Relaxed structures: In4PAs3

In In4PAs3, one As atom in 12 (site 3 of 3) was replaced by Si, Sn or Te. All runs used one cell of 32 atoms, in which the atoms and the lattice relaxed.

In4PAs3 (P2221), relaxed in r2SCAN:
{"group": "P222_1", "cell": {"a": 6.064, "b": 12.089, "c": 6.062}, "sites": [["As", "2c", 0, 0.123, 0.25], ["As", "2c", 0, 0.3728, 0.75], ["As", "2d", 0.5, 0.3729, 0.25], ["In", "2a", 0.2589, 0, 0.5], ["In", "2b", 0.2485, 0.5, 0.5], ["In", "4e", 0.2542, 0.2458, 0.9946], ["P", "2d", 0.5, 0.1227, 0.75]]}

In4PAs3 (P2221), relaxed in PBEsol:
{"group": "P222_1", "cell": {"a": 6.048, "b": 12.033, "c": 6.043}, "sites": [["As", "2c", 0, 0.1229, 0.25], ["As", "2c", 0, 0.3727, 0.75], ["As", "2d", 0.5, 0.3728, 0.25], ["In", "2a", 0.2593, 0, 0.5], ["In", "2b", 0.2485, 0.5, 0.5], ["In", "4e", 0.2544, 0.2456, 0.9943], ["P", "2d", 0.5, 0.1226, 0.75]]}

In4PAs3 (P2221), relaxed in HSE06:
{"group": "P222_1", "cell": {"a": 6.057, "b": 12.109, "c": 6.056}, "sites": [["As", "2c", 0, 0.123, 0.25], ["As", "2c", 0, 0.3728, 0.75], ["As", "2d", 0.5, 0.3729, 0.25], ["In", "2a", 0.2591, 0, 0.5], ["In", "2b", 0.2485, 0.5, 0.5], ["In", "4e", 0.2542, 0.2457, 0.9944], ["P", "2d", 0.5, 0.1227, 0.75]]}

In4PAs3 (P2221), relaxed in HISS:
{"group": "P222_1", "cell": {"a": 6.013, "b": 12.029, "c": 6.012}, "sites": [["As", "2c", 0, 0.123, 0.25], ["As", "2c", 0, 0.3729, 0.75], ["As", "2d", 0.5, 0.3729, 0.25], ["In", "2a", 0.259, 0, 0.5], ["In", "2b", 0.2485, 0.5, 0.5], ["In", "4e", 0.2542, 0.2458, 0.9945], ["P", "2d", 0.5, 0.1228, 0.75]]}

Si substituting for As (site 3 of 3) in In4PAs3 (P2221), 1 in 12, spin-polarized, relaxed in r2SCAN:
32
Lattice="-6.0344 0 -6.0358 6.0376 0 -6.0391 0 -12.1709 0" pbc="T T T"
As 0.003 -10.671 -10.577
As 0.003 -4.539 -10.554
In 1.563 -12.164 -9.057
In 1.549 -6.104 -9.094
In -1.533 -2.984 -9.092
In -1.522 -9.176 -9.017
P -3.019 -10.681 -7.553
As -3.009 -4.538 -7.553
P 3.023 -10.681 -7.54
As 0.002 -7.609 -7.547
As 3.013 -4.538 -7.541
As 0.002 -1.497 -7.547
In 1.526 -9.176 -6.076
In -1.559 -12.164 -6.036
In -4.45 -9.165 -6.035
In -1.545 -6.104 -6
In 4.547 -6.091 -6.043
In -4.501 -2.998 -6.005
In 1.538 -2.984 -6.002
In 4.473 -0.004 -6.036
As 0.001 -10.671 -4.517
Si -3.017 -7.63 -4.527
As 3.019 -7.633 -4.529
As 0.001 -4.539 -4.54
P -3.017 -1.495 -4.527
P 3.019 -1.493 -4.529
In -1.584 -9.165 -3.019
In 1.492 -6.091 -3.015
In -1.532 -2.998 -3.049
In 1.565 -0.004 -3.022
As 0 -7.654 -1.509
As 0 -1.496 -1.509

Si substituting for As (site 3 of 3) in In4PAs3 (P2221), 1 in 12, spin-polarized, relaxed in PBEsol:
32
Lattice="-6.0104 0 -6.0106 6.0142 0 -6.0144 0 -12.1135 0" pbc="T T T"
As 0.004 -10.619 -10.534
As 0.004 -4.518 -10.509
In 1.543 -6.078 -9.058
In -1.529 -2.968 -9.056
In 1.56 -12.106 -9.021
In -1.516 -9.134 -8.977
P -3.007 -10.63 -7.521
P 3.012 -10.63 -7.51
As 0.002 -7.571 -7.516
As -2.995 -4.517 -7.52
As 3 -4.517 -7.511
As 0.002 -1.489 -7.516
In 1.521 -9.134 -6.054
In -1.555 -12.106 -6.01
In -4.43 -9.122 -6.011
In -1.538 -6.078 -5.974
In 4.53 -6.063 -6.019
In -4.482 -2.983 -5.978
In 1.533 -2.968 -5.975
In 4.454 -0.003 -6.011
As 0.001 -10.619 -4.497
Si -3.005 -7.594 -4.508
As 3.008 -7.598 -4.51
As 0.001 -4.518 -4.522
P -3.005 -1.487 -4.508
P 3.008 -1.484 -4.51
In -1.58 -9.122 -3.006
In 1.485 -6.063 -3.001
In -1.527 -2.983 -3.038
In 1.562 -0.003 -3.009
As 0 -7.622 -1.503
As 0 -1.488 -1.503

Sn substituting for As (site 3 of 3) in In4PAs3 (P2221), 1 in 12, relaxed in r2SCAN:
32
Lattice="-6.0541 0 -6.0597 6.0518 0 -6.0574 0 -12.3047 0" pbc="T T T"
As -0.026 -10.824 -10.603
As -0.032 -4.554 -10.604
In -1.538 -9.279 -9.061
In -1.552 -2.988 -9.136
In 1.562 -0.008 -9.085
In 1.467 -6.034 -9.034
P -3.019 -10.837 -7.614
As -0.001 -7.707 -7.573
As -3.038 -4.55 -7.616
As -0.001 -1.52 -7.573
P 3.016 -10.837 -7.533
As 3.035 -4.55 -7.531
In -4.541 -9.39 -6.143
In 1.535 -9.279 -6.086
In 4.551 -6.161 -6.053
In -1.47 -6.034 -6.112
In -1.565 -0.008 -6.061
In -4.519 -3.018 -6.029
In 1.549 -2.988 -6.01
In 4.475 -0.033 -6.043
As 0.023 -10.824 -4.544
Sn -3.027 -7.708 -4.545
As 3.026 -7.719 -4.543
As 0.029 -4.554 -4.542
P -3.027 -1.512 -4.545
P 3.026 -1.508 -4.543
In -1.536 -3.018 -3.06
In 1.501 -6.161 -3.034
In 1.576 -0.033 -3.044
In -1.514 -9.39 -2.946
As 0 -7.731 -1.515
As 0 -1.509 -1.515

Sn substituting for As (site 3 of 3) in In4PAs3 (P2221), 1 in 12, relaxed in PBEsol:
32
Lattice="-6.0263 0 -6.0325 6.0261 0 -6.0324 0 -12.2625 0" pbc="T T T"
As -0.022 -10.786 -10.557
As -0.03 -4.539 -10.559
In -1.544 -2.975 -9.099
In -1.53 -9.248 -9.02
In 1.461 -6.011 -8.991
In 1.56 -0.009 -9.047
P -3.002 -10.8 -7.581
As -3.026 -4.533 -7.585
P 3.002 -10.8 -7.5
As 0 -7.682 -7.541
As 3.026 -4.533 -7.496
As 0 -1.514 -7.541
In -4.518 -9.364 -6.119
In 1.53 -9.248 -6.061
In -1.461 -6.011 -6.09
In 4.533 -6.142 -6.027
In -4.496 -3.005 -6
In 1.544 -2.975 -5.982
In -1.56 -0.009 -6.034
In 4.455 -0.033 -6.017
As 0.022 -10.786 -4.524
Sn -3.013 -7.679 -4.524
As 3.013 -7.694 -4.524
As 0.029 -4.539 -4.522
P -3.013 -1.506 -4.524
P 3.013 -1.501 -4.524
In 1.493 -6.142 -3.022
In -1.53 -3.005 -3.048
In 1.571 -0.033 -3.031
In -1.509 -9.364 -2.93
As 0 -7.706 -1.508
As 0 -1.503 -1.508

Te substituting for As (site 3 of 3) in In4PAs3 (P2221), 1 in 12, relaxed in r2SCAN:
32
Lattice="-6.1116 0 -6.1142 6.1153 0 -6.1179 0 -12.1993 0" pbc="T T T"
As -0.017 -10.734 -10.68
As -0.022 -4.513 -10.727
In -1.566 -9.201 -9.155
In -1.557 -2.972 -9.214
In 1.589 -0.023 -9.172
In 1.402 -5.942 -9.049
P -3.036 -10.737 -7.67
As -3.08 -4.511 -7.673
P 3.041 -10.737 -7.62
As 0.002 -7.674 -7.645
As 3.084 -4.511 -7.617
As 0.002 -1.502 -7.645
In -4.676 -9.355 -6.267
In -1.398 -5.942 -6.242
In 1.571 -9.201 -6.135
In 4.582 -6.108 -6.102
In -4.556 -2.974 -6.079
In 1.561 -2.972 -6.076
In -1.585 -0.023 -6.118
In 4.526 -0.027 -6.108
As 0.022 -10.734 -4.61
As 3.058 -7.654 -4.588
Te -3.055 -7.646 -4.586
As 0.027 -4.513 -4.563
P -3.055 -1.494 -4.586
P 3.058 -1.497 -4.588
In 1.534 -6.108 -3.074
In -1.555 -2.974 -3.093
In 1.59 -0.027 -3.068
In -1.434 -9.355 -2.905
As 0 -7.632 -1.529
As 0 -1.496 -1.529

Te substituting for As (site 3 of 3) in In4PAs3 (P2221), 1 in 12, relaxed in PBEsol:
32
Lattice="-6.0879 0 -6.09 6.0868 0 -6.089 0 -12.1374 0" pbc="T T T"
As -0.026 -4.486 -10.682
As -0.021 -10.685 -10.631
In -1.555 -2.955 -9.176
In -1.565 -9.157 -9.114
In 1.582 -0.023 -9.131
In 1.394 -5.913 -9.01
P -3.025 -10.688 -7.637
P 3.024 -10.688 -7.587
As -0.001 -7.641 -7.612
As -3.072 -4.485 -7.642
As 3.071 -4.485 -7.582
As -0.001 -1.493 -7.612
In -4.655 -9.306 -6.24
In -1.395 -5.913 -6.214
In 1.563 -9.157 -6.11
In 4.56 -6.077 -6.072
In -4.537 -2.955 -6.053
In -1.583 -0.023 -6.093
In 4.503 -0.025 -6.08
In 1.553 -2.955 -6.047
As 0.02 -10.685 -4.592
Te -3.044 -7.608 -4.567
As 3.043 -7.617 -4.567
P -3.044 -1.485 -4.567
P 3.043 -1.487 -4.567
As 0.025 -4.486 -4.541
In 1.526 -6.077 -3.061
In -1.551 -2.955 -3.082
In 1.584 -0.025 -3.053
In -1.433 -9.306 -2.895
As 0 -7.592 -1.522
As 0 -1.489 -1.522

Te substituting for As (site 3 of 3) in In4PAs3 (P2221), 1 in 12, relaxed in HSE06:
32
Lattice="-6.1094 0 -6.1097 6.1088 0 -6.1092 0 -12.2163 0" pbc="T T T"
As -0.02 -10.749 -10.669
As -0.025 -4.522 -10.715
In -1.56 -2.975 -9.206
In 1.587 -0.025 -9.162
In -1.569 -9.215 -9.145
In 1.398 -5.953 -9.037
P -3.037 -10.751 -7.661
As -3.081 -4.52 -7.665
P 3.037 -10.751 -7.612
As 0 -7.689 -7.637
As 3.08 -4.52 -7.609
As 0 -1.505 -7.637
In -4.672 -9.363 -6.261
In -1.399 -5.953 -6.237
In 1.568 -9.215 -6.128
In 4.575 -6.115 -6.093
In -4.554 -2.977 -6.074
In 1.56 -2.975 -6.068
In -1.588 -0.025 -6.112
In 4.52 -0.026 -6.101
As 0.019 -10.749 -4.604
Te -3.055 -7.655 -4.582
As 3.054 -7.665 -4.582
As 0.024 -4.522 -4.559
P -3.055 -1.498 -4.582
P 3.054 -1.497 -4.582
In 1.533 -6.115 -3.071
In -1.555 -2.977 -3.091
In 1.588 -0.026 -3.063
In -1.437 -9.363 -2.903
As 0 -7.64 -1.527
As 0 -1.499 -1.527
